Computed properties of MgAu3B8 (P6/mmm)

This crystal was modelled from MgB2 (P6/mmm) by replacing 75% of the Mg by Au in an ordered pattern.

How was it computed?
We optimised the atoms and lattice with plane-wave r2SCAN in our DFT code, keeping the symmetry. For comparison we relaxed it with the hybrid HSE06 (our DFT code), PBEsol (our DFT code) and the machine-learned potential PET-OMAD-S.

Computing times, on virtual CPUs of a shared AMD EPYC server
Method | k-points | One run
r2SCAN (our DFT code) | 9×6×6 | 35 s on 1 CPU
r2SCAN (VASP) | 9×6×6 | not given
PBEsol (our DFT code) | 9×6×6 | 24 s on 1 CPU
MS2 (VASP) | 9×6×6 | not given
HSEsol (our DFT code) | 9×6×6 | 49 s on 6 CPUs
HSE06 (our DFT code) | 9×6×6 | 48 s on 6 CPUs
PET-OMAD-S | n/a | under 1 s on 1 CPU
One run is the wall time to compute the 12-atom cell from scratch, at fixed geometry with those k-points, plus any analysis of its bands, orbitals and charges, which differs between methods.

A machine-learned potential finds that this structure, once disturbed, distorts and gains at least 121 meV per atom. HSE06 tends to make a metal's bands too wide and its moments too large, so a GGA is often nearer to measurement. The density of states is a broadened average over interpolated bands, and can be 20% or more from the value at the Fermi level itself.

Where are the atoms?
data_MgAu3B8
_symmetry_space_group_name_H-M 'P6/mmm'
_symmetry_Int_Tables_number 191
_cell_length_a 6.042
_cell_length_b 6.042
_cell_length_c 4.031
_cell_angle_alpha 90
_cell_angle_beta 90
_cell_angle_gamma 120
loop_
_atom_site_label
_atom_site_fract_x
_atom_site_fract_y
_atom_site_fract_z
B1 0.1675 0.3351 0.5
B2 0.3333 0.6667 0.5
Au1 0 0.5 0
Mg1 0 0 0

What does the calculation predict?
Method | Formation energy (eV/atom) | Volume per atom (Å³) | Density of states within 0.4 eV of E_F (states/eV per atom)
r2SCAN | 0.486 | 10.62 | 0.29
HSE06 | 0.516 | 10.54 | 0.23
PBEsol | 0.464 | 10.36 | 0.34
PET-OMAD-S | 0.462 | 10.19 | n/a

It has no band gap in r2SCAN, and the states at the Fermi level are mainly B p. It has none in HSEsol or HSE06 either.

What is known of its stability?
At 0 K, r2SCAN finds it unstable, with imaginary vibration at the zone centre (down to 143i cm⁻¹). In r2SCAN it is unstable against its elements.